Relaxed structures: Li2MnBr5

In Li2MnBr5, one Mn atom in 4 was replaced by Co, Ni or Cd. All runs used one cell of 32 atoms, in which the atoms and the lattice relaxed.

Li2MnBr5 (Cm), spin-polarized, relaxed in HSE06:
{"group": "Cm", "cell": {"a": 10.551, "b": 8.707, "c": 6.275, "beta": 125.89}, "sites": [["Br", "2a", 0.0132, 0.5, 0.904], ["Br", "2a", 0.0772, 0, 0.3705], ["Br", "2a", 0.3362, 0.5, 0.649], ["Br", "4b", 0.294, 0.2236, 0.1327], ["Li", "4b", 0.0017, 0.2067, 0.9989], ["Mn", "2a", 0.2999, 0.5, 0.1972]]}

Li2MnBr5 (Cm), spin-polarized, relaxed in r2SCAN+rVV10:
{"group": "Cm", "cell": {"a": 10.115, "b": 8.428, "c": 5.971, "beta": 124.73}, "sites": [["Br", "2a", 0.1842, 0, 0.0098], ["Br", "2a", 0.411, 0.5, 0.2292], ["Br", "2a", 0.4919, 0, 0.842], ["Br", "4b", 0.2014, 0.2868, 0.5404], ["Li", "4b", 0.4966, 0.2884, 0.0004], ["Mn", "2a", 0.1989, 0, 0.5856]]}

Co substituting for Mn in Li2MnBr5 (Cm), 1 in 4, spin-polarized, relaxed in HSE06:
32
Lattice="0 8.6884 0 -10.5642 0 -0.0155 -2.1852 -4.3442 10.1279" pbc="T T T"
Li -0.055 1.795 0.029
Li -0.055 6.893 0.029
Br -5.783 0 0.494
Br -0.53 4.344 0.517
Br -10.154 0 1.804
Br -4.852 4.344 1.761
Br -3.116 0 3.157
Br -8.439 4.344 3.176
Co -0.893 0 4.005
Mn -6.137 4.344 4.047
Br -6.302 1.94 4.362
Br -6.302 6.749 4.362
Br -1.071 2.33 4.482
Br -1.071 6.359 4.482
Li -9.016 2.55 5.041
Li -9.016 6.138 5.041
Li -3.725 -1.791 5.069
Li -3.725 1.791 5.069
Br -9.437 0 5.342
Br -4.208 4.344 5.558
Br -8.611 4.344 6.841
Br -3.344 0 6.862
Br -6.93 0 8.225
Br -12.206 4.344 8.261
Mn -4.647 0 9.128
Mn -9.911 4.344 9.126
Br -4.821 -2.407 9.452
Br -10.092 -1.939 9.454
Br -10.092 1.939 9.454
Br -4.821 2.407 9.452
Li -7.502 -1.798 10.113
Li -7.502 1.798 10.113

Co substituting for Mn in Li2MnBr5 (Cm), 1 in 4, spin-polarized, relaxed in PBEsol:
32
Lattice="0 8.4353 0 -10.2723 0 -0.2057 -1.9458 -4.2177 9.487" pbc="T T T"
Br -5.767 0 0.575
Br -0.682 4.218 0.682
Br -9.678 0 1.538
Br -4.545 4.218 1.56
Br -8.139 4.218 2.724
Br -2.886 0 2.76
Co -11.046 0 3.619
Mn -5.93 4.218 3.728
Br -6.072 1.831 3.963
Br -6.072 6.604 3.963
Br -0.952 2.296 4.176
Br -0.952 6.139 4.176
Li -3.523 -1.741 4.615
Li -3.523 1.741 4.615
Li -8.633 2.442 4.604
Li -8.633 5.994 4.604
Br -9.169 0 5.072
Br -4.079 4.218 5.277
Br -2.949 0 6.429
Br -8.062 4.218 6.374
Br -6.585 0 7.445
Br -11.705 4.218 7.395
Mn -4.421 0 8.529
Mn -9.549 4.218 8.488
Br -4.559 -2.394 8.738
Br -9.702 -1.825 8.705
Br -9.702 1.825 8.705
Br -4.559 2.394 8.738
Li -7.123 -1.796 9.324
Li -7.123 1.796 9.324
Li -2.017 -2.429 9.474
Li -2.017 2.429 9.474

Co substituting for Mn in Li2MnBr5 (Cm), 1 in 4, spin-polarized, relaxed in r2SCAN:
32
Lattice="0 8.5328 0 -10.4931 0 -0.0375 -2.149 -4.2664 9.7856" pbc="T T T"
Li -0.037 1.794 0.01
Li -0.037 6.739 0.01
Br -5.823 0 0.608
Br -0.617 4.266 0.653
Br -4.717 4.266 1.711
Br -9.97 0 1.771
Br -3.072 0 2.939
Br -8.369 4.266 2.944
Co -0.903 0 3.904
Mn -6.113 4.266 3.914
Br -6.274 1.855 4.191
Br -6.274 6.678 4.191
Br -1.065 2.336 4.294
Br -1.065 6.197 4.294
Li -8.916 2.466 4.828
Li -8.916 6.067 4.828
Li -3.681 -1.778 4.858
Li -3.681 1.778 4.858
Br -9.455 0 5.338
Br -4.238 4.266 5.488
Br -8.433 4.266 6.629
Br -3.191 0 6.659
Br -6.858 0 7.819
Br -12.101 4.266 7.855
Mn -4.623 0 8.83
Mn -9.853 4.266 8.821
Br -4.788 -2.415 9.103
Br -10.031 -1.854 9.105
Br -10.031 1.854 9.105
Br -4.788 2.415 9.103
Li -7.419 -1.797 9.723
Li -7.419 1.797 9.723

Co substituting for Mn in Li2MnBr5 (Cm), 1 in 4, spin-polarized, relaxed in r2SCAN+rVV10:
32
Lattice="0 8.3901 0 -10.3718 0 -0.0825 -2.0803 -4.1951 9.5041" pbc="T T T"
Li -0.03 1.776 0.001
Li -0.03 6.614 0.001
Br -5.787 0 0.646
Br -0.643 4.195 0.721
Br -9.758 0 1.696
Br -4.578 4.195 1.65
Br -8.26 4.195 2.749
Br -3.026 0 2.776
Co -0.898 0 3.824
Mn -6.056 4.195 3.805
Br -6.206 -1.783 4.046
Br -6.206 1.783 4.046
Br -1.045 2.345 4.145
Br -1.045 6.045 4.145
Li -8.798 2.406 4.636
Li -8.798 5.984 4.636
Li -3.624 -1.76 4.69
Li -3.624 1.76 4.69
Br -9.392 0 5.275
Br -4.211 4.195 5.398
Br -8.213 4.195 6.413
Br -3.026 0 6.47
Br -6.732 0 7.497
Br -11.916 4.195 7.508
Mn -4.543 0 8.587
Mn -9.714 4.195 8.553
Br -4.695 -2.415 8.819
Br -9.883 -1.782 8.796
Br -9.883 1.782 8.796
Br -4.695 2.415 8.819
Li -7.288 -1.781 9.4
Li -7.288 1.781 9.4

Ni substituting for Mn in Li2MnBr5 (Cm), 1 in 4, spin-polarized, relaxed in HSE06:
32
Lattice="0 8.7072 0 -10.4944 0 -0.0634 -2.1235 -4.3536 10.0789" pbc="T T T"
Li -0.068 1.802 0.068
Li -0.068 6.905 0.068
Br -5.74 0 0.483
Br -0.543 4.354 0.519
Br -4.79 4.354 1.727
Br -10.116 0 1.783
Br -3.053 0 3.138
Br -8.354 4.354 3.109
Ni -0.86 0 4.044
Mn -6.076 4.354 4.016
Br -6.252 1.947 4.346
Br -1.014 2.343 4.312
Br -1.014 6.364 4.312
Br -6.252 6.76 4.346
Li -3.65 -1.796 5.015
Li -3.65 1.796 5.015
Li -8.942 2.546 4.978
Li -8.942 6.161 4.978
Br -9.46 0 5.403
Br -4.128 4.354 5.501
Br -3.237 0 6.803
Br -8.527 4.354 6.77
Br -6.85 0 8.139
Br -12.094 4.354 8.195
Mn -4.574 0 9.056
Mn -9.807 4.354 9.067
Br -4.75 -2.409 9.368
Br -9.988 -1.948 9.395
Br -9.988 1.948 9.395
Br -4.75 2.409 9.368
Li -7.398 -1.805 10.042
Li -7.398 1.805 10.042

Ni substituting for Mn in Li2MnBr5 (Cm), 1 in 4, spin-polarized, relaxed in PBEsol:
32
Lattice="0 8.5474 0 -10.1568 0 -0.3971 -1.7372 -4.2737 9.332" pbc="T T T"
Li -0.116 1.805 0.038
Li -0.116 6.743 0.038
Br -5.71 0 0.507
Br -0.681 4.274 0.587
Br -9.391 0 1.272
Br -4.426 4.274 1.42
Br -2.744 0 2.617
Br -7.945 4.274 2.573
Mn -5.78 4.274 3.63
Ni -0.74 0 3.834
Br -5.911 1.882 3.858
Br -0.808 2.331 3.928
Br -0.808 6.216 3.928
Br -5.911 6.666 3.858
Li -8.502 2.47 4.44
Li -8.502 6.077 4.44
Li -3.333 -1.8 4.452
Li -3.333 1.8 4.452
Br -9.097 0 4.922
Br -3.882 4.274 5.117
Br -2.728 0 6.208
Br -7.885 4.274 6.198
Br -11.418 4.274 7.097
Br -6.362 0 7.191
Mn -4.222 0 8.309
Br -9.423 -1.864 8.445
Br -9.423 1.864 8.445
Mn -9.366 4.274 8.366
Br -4.339 -2.401 8.478
Br -4.339 2.401 8.478
Li -6.875 -1.831 9.083
Li -6.875 1.831 9.083

Ni substituting for Mn in Li2MnBr5 (Cm), 1 in 4, spin-polarized, relaxed in r2SCAN:
32
Lattice="0 8.5639 0 -10.4148 0 -0.0932 -2.0768 -4.282 9.7476" pbc="T T T"
Li -0.054 1.798 0.044
Li -0.054 6.766 0.044
Br -5.76 0 0.592
Br -0.612 4.282 0.622
Br -9.925 0 1.743
Br -4.65 4.282 1.68
Br -3.007 0 2.911
Br -8.284 4.282 2.887
Mn -6.05 4.282 3.885
Ni -0.876 0 3.955
Br -6.217 1.867 4.168
Br -1.013 2.355 4.169
Br -1.013 6.209 4.169
Br -6.217 6.697 4.168
Li -3.601 -1.794 4.794
Li -3.601 1.794 4.794
Li -8.854 2.471 4.774
Li -8.854 6.093 4.774
Br -9.459 0 5.365
Br -4.157 4.282 5.435
Br -3.081 0 6.585
Br -8.328 4.282 6.567
Br -6.766 0 7.746
Br -11.961 4.282 7.796
Mn -4.529 0 8.749
Mn -9.72 4.282 8.772
Br -4.697 -2.416 9.016
Br -4.697 2.416 9.016
Br -9.898 -1.87 9.059
Br -9.898 1.87 9.059
Li -7.296 -1.802 9.67
Li -7.296 1.802 9.67

Ni substituting for Mn in Li2MnBr5 (Cm), 1 in 4, spin-polarized, relaxed in r2SCAN+rVV10:
32
Lattice="0 8.4231 0 -10.3013 0 -0.1267 -2.0199 -4.2116 9.4762" pbc="T T T"
Li -0.051 1.774 0.03
Li -0.051 6.649 0.03
Br -5.73 0 0.642
Br -0.636 4.212 0.676
Br -4.524 4.212 1.621
Br -9.728 0 1.678
Br -2.954 0 2.749
Br -8.189 4.212 2.715
Mn -5.999 4.212 3.784
Ni -0.876 0 3.884
Br -6.151 -1.795 4.024
Br -6.151 1.795 4.024
Br -0.998 2.359 4.06
Br -0.998 6.064 4.06
Li -3.553 -1.778 4.625
Li -3.553 1.778 4.625
Li -8.741 2.414 4.607
Li -8.741 6.009 4.607
Br -9.381 0 5.291
Br -4.133 4.212 5.35
Br -2.943 0 6.395
Br -8.12 4.212 6.375
Br -6.66 0 7.439
Br -11.791 4.212 7.464
Mn -4.467 0 8.514
Mn -9.601 4.212 8.525
Br -4.621 -2.416 8.739
Br -4.621 2.416 8.739
Br -9.769 -1.798 8.769
Br -9.769 1.798 8.769
Li -7.186 -1.788 9.362
Li -7.186 1.788 9.362

Cd substituting for Mn in Li2MnBr5 (Cm), 1 in 4, spin-polarized, relaxed in HSE06:
32
Lattice="0 8.8912 0 -10.6372 0 -0.3028 -1.9292 -4.4456 9.9857" pbc="T T T"
Li -5.293 2.585 -0.128
Li -5.293 6.306 -0.128
Br -0.397 4.446 0.314
Br -5.897 0 0.383
Br -9.446 0 1.036
Br -4.977 4.446 1.607
Br -3.281 0 2.868
Br -8.463 4.446 3.212
Mn -6.141 4.446 3.971
Br -6.33 2.052 4.337
Br -0.93 2.567 4.254
Br -0.93 6.324 4.254
Br -6.33 6.839 4.337
Li -3.668 -1.897 4.545
Li -3.668 1.897 4.545
Cd -1.04 0 4.602
Li -9.142 2.438 4.829
Li -9.142 6.453 4.829
Br -4.093 4.446 5.29
Br -9.31 0 5.596
Br -3.197 0 6.514
Br -8.614 4.446 6.877
Br -12 4.446 7.709
Br -6.607 0 8.008
Mn -4.35 0 8.924
Br -9.851 -2.003 9.045
Br -9.851 2.003 9.045
Mn -9.877 4.446 8.994
Br -4.522 -2.409 9.278
Br -4.522 2.409 9.278
Li -1.904 -2.553 9.823
Li -1.904 2.553 9.823

Cd substituting for Mn in Li2MnBr5 (Cm), 1 in 4, spin-polarized, relaxed in PBEsol:
32
Lattice="0 8.7018 0 -10.3481 0 -0.4352 -1.7387 -4.3509 9.3961" pbc="T T T"
Li -5.153 2.497 -0.195
Li -5.153 6.205 -0.195
Br -5.789 0 0.419
Br -0.545 4.351 0.419
Br -9.268 0 1.041
Br -4.508 4.351 1.494
Br -3.088 0 2.462
Br -8.067 4.351 2.717
Mn -5.859 4.351 3.683
Br -0.818 2.584 3.887
Br -0.818 6.118 3.887
Br -6.06 1.979 3.986
Br -6.06 6.723 3.986
Cd -0.871 0 4.127
Li -3.419 -1.902 4.215
Li -3.419 1.902 4.215
Li -8.764 2.43 4.429
Li -8.764 6.272 4.429
Br -3.948 4.351 5.141
Br -9.015 0 5.195
Br -2.984 0 6.066
Br -8.223 4.351 6.347
Br -11.584 4.351 7.113
Br -6.404 0 7.354
Mn -4.222 0 8.368
Mn -9.522 4.351 8.42
Br -9.501 -1.945 8.471
Br -9.501 1.945 8.471
Br -4.342 -2.401 8.58
Br -4.342 2.401 8.58
Li -1.832 -2.511 9.381
Li -1.832 2.511 9.381

Cd substituting for Mn in Li2MnBr5 (Cm), 1 in 4, spin-polarized, relaxed in r2SCAN:
32
Lattice="0 8.7736 0 -10.5543 0 -0.3297 -1.8783 -4.3868 9.6132" pbc="T T T"
Li -5.241 2.521 -0.158
Li -5.241 6.253 -0.158
Br -0.505 4.387 0.438
Br -5.885 0 0.482
Br -9.433 0 1.112
Br -4.722 4.387 1.574
Br -3.227 0 2.621
Br -8.313 4.387 2.893
Mn -6.051 4.387 3.82
Br -0.913 2.59 4.012
Br -0.913 6.183 4.012
Br -6.25 1.988 4.147
Br -6.25 6.785 4.147
Cd -0.961 0 4.244
Li -3.577 -1.907 4.382
Li -3.577 1.907 4.382
Li -9.021 2.441 4.595
Li -9.021 6.332 4.595
Br -4.093 4.387 5.272
Br -9.252 0 5.36
Br -3.063 0 6.271
Br -8.464 4.387 6.595
Br -11.884 4.387 7.36
Br -6.568 0 7.588
Mn -4.346 0 8.584
Br -9.77 -1.948 8.74
Br -9.77 1.948 8.74
Mn -9.79 4.387 8.688
Br -4.501 -2.425 8.858
Br -4.501 2.425 8.858
Li -1.92 -2.511 9.514
Li -1.92 2.511 9.514

Cd substituting for Mn in Li2MnBr5 (Cm), 1 in 4, spin-polarized, relaxed in r2SCAN+rVV10:
32
Lattice="0 8.6329 0 -10.4504 0 -0.3261 -1.8561 -4.3165 9.3749" pbc="T T T"
Li -5.184 2.471 -0.16
Li -5.184 6.162 -0.16
Br -5.829 0 0.537
Br -0.516 4.316 0.495
Br -9.358 0 1.15
Br -4.554 4.316 1.559
Br -3.206 0 2.5
Br -8.215 4.316 2.709
Mn -5.998 4.316 3.725
Br -0.923 2.589 3.884
Br -0.923 6.044 3.884
Br -6.197 -1.918 4.019
Br -6.197 1.918 4.019
Cd -0.931 0 4.067
Li -3.535 -1.896 4.289
Li -3.535 1.896 4.289
Li -8.926 2.421 4.461
Li -8.926 6.212 4.461
Br -9.181 0 5.247
Br -4.099 4.316 5.244
Br -2.988 0 6.128
Br -8.322 4.316 6.407
Br -11.766 4.316 7.136
Br -6.516 0 7.353
Mn -4.323 0 8.399
Br -9.672 -1.883 8.534
Br -9.672 1.883 8.534
Mn -9.687 4.316 8.485
Br -4.466 -2.427 8.627
Br -4.466 2.427 8.627
Li -1.911 -2.472 9.288
Li -1.911 2.472 9.288
